Relaxed structures: GdYbAl2O6

In GdYbAl2O6 at 10 GPa, every Gd atom was replaced by In or La. Each began in the structure of GdYbAl2O6, and the atoms and the lattice relaxed at 10 GPa within its symmetry.

InYbAl2O6 (P-3m1), at 10 GPa, relaxed in PBEsol (VASP):
{"group": "P-3m1", "cell": {"a": 3.26, "c": 11.489}, "sites": [["Al", "2d", "1/3", "2/3", 0.2512], ["In", "1a", 0, 0, 0], ["O", "2c", 0, 0, 0.2523], ["O", "2d", "1/3", "2/3", 0.0912], ["O", "2d", "1/3", "2/3", 0.409], ["Yb", "1b", 0, 0, 0.5]]}

LaYbAl2O6 (P-3m1), at 10 GPa, relaxed in PBEsol (VASP):
{"group": "P-3m1", "cell": {"a": 3.456, "c": 11.232}, "sites": [["Al", "2d", "1/3", "2/3", 0.2617], ["La", "1a", 0, 0, 0], ["O", "2c", 0, 0, 0.2623], ["O", "2d", "1/3", "2/3", 0.1034], ["O", "2d", "1/3", "2/3", 0.4184], ["Yb", "1b", 0, 0, 0.5]]}
